Computed properties of IrPdZnGa (F-43m)

This crystal was modelled from RuPdZnGa (F-43m) by replacing Ru by Ir.

We optimised the atoms and lattice with plane-wave r2SCAN in our DFT code, keeping the symmetry. For comparison we relaxed it with PBEsol (our DFT code).

Computing times, on virtual CPUs of a shared AMD EPYC server
Method | k-points | One run
r2SCAN (our DFT code) | 11×11×11 | 37 s on 1 CPU
r2SCAN (VASP) | 11×11×11 | not given
PBEsol (our DFT code) | 11×11×11 | 30 s on 1 CPU
mBEEF (VASP) | 11×11×11 | not given
r2SCAN+rVV10 (our DFT code) | 11×11×11 | 23 s on 1 CPU
HSE06 (our DFT code) | 9×9×9 | 35 s on 4 CPUs
PBEsol+DMFT (w2dynamics) | 18×18×18 | not given
One run is the wall time to compute the 4-atom cell from scratch, at fixed geometry with those k-points, plus any analysis of its bands, orbitals and charges, which differs between methods. DMFT's k-points and times are for primitive cells, which can have fewer atoms, and one run covers its bands and all the iterations of its loop.

A machine-learned potential finds that this structure, once disturbed, distorts and gains at least 9 meV per atom. The plasma energy is the unscreened one, from the bands' slopes on the Fermi surface, which was sampled on a fine grid of its own, and not on the k-mesh. It is not the plasmon's energy, which is shifted by transitions between bands. Among metals that have been measured, Drude fits to optical data mostly come within 10% of such values for simple and noble metals. They are up to about 40% lower for transition metals and their compounds, and lower still for strongly correlated ones. Spin-orbit coupling can matter with Ir: in tests on metals with 5d elements, it lowered the plasma energy by 5% typically and 17% at most. The product ρλ of resistivity and mean free path follows from the Fermi surface alone, which was sampled on a fine grid of its own, and not on the k-mesh. It assumes one mean free path λ for all electrons, and gives neither ρ nor λ by itself. The smaller it is, the less resistivity a thin film's or wire's surfaces add. As a guide to real films it is rough: among metals that have been measured, fits to resistivity against thickness match it for some, and are larger for most, at times tenfold. Spin-orbit coupling can matter with Ir: in tests on W and Pt, it raised ρλ by 10 to 25%.

{"space_group": "F-43m (No. 216)", "abc_angstrom": [6.054, 6.054, 6.054], "angles": [90, 90, 90], "sites": [["Zn", "4c", 0.25, 0.25, 0.25], ["Ga", "4d", 0.25, 0.25, 0.75], ["Ir", "4a", 0, 0, 0], ["Pd", "4b", 0, 0, 0.5]]}

Formation energy (eV/atom): r2SCAN gives −0.486, PBEsol gives −0.460
Volume per atom (Å³): r2SCAN gives 13.87, PBEsol gives 13.72
Drude plasma energy (mean over directions), in eV: r2SCAN gives 6.29, PBEsol gives 6.16
Resistivity times mean free path, ρλ (mean over directions), in 10⁻¹⁶ Ω m²: r2SCAN gives 10.7, PBEsol gives 10.6

It has no band gap in r2SCAN. It has none in HSE06 either. Dynamical mean-field theory (PBEsol+DMFT in w2dynamics; U = 5.1 eV and J = 0.7 eV on Pd d) describes the paramagnet at 600 K. Such results depend on U and J. The paramagnet is a Fermi liquid. It has a mass enhancement of 1.0 and no large unscreened d moment.

At 0 K, PBEsol finds no imaginary vibration at the zone centre.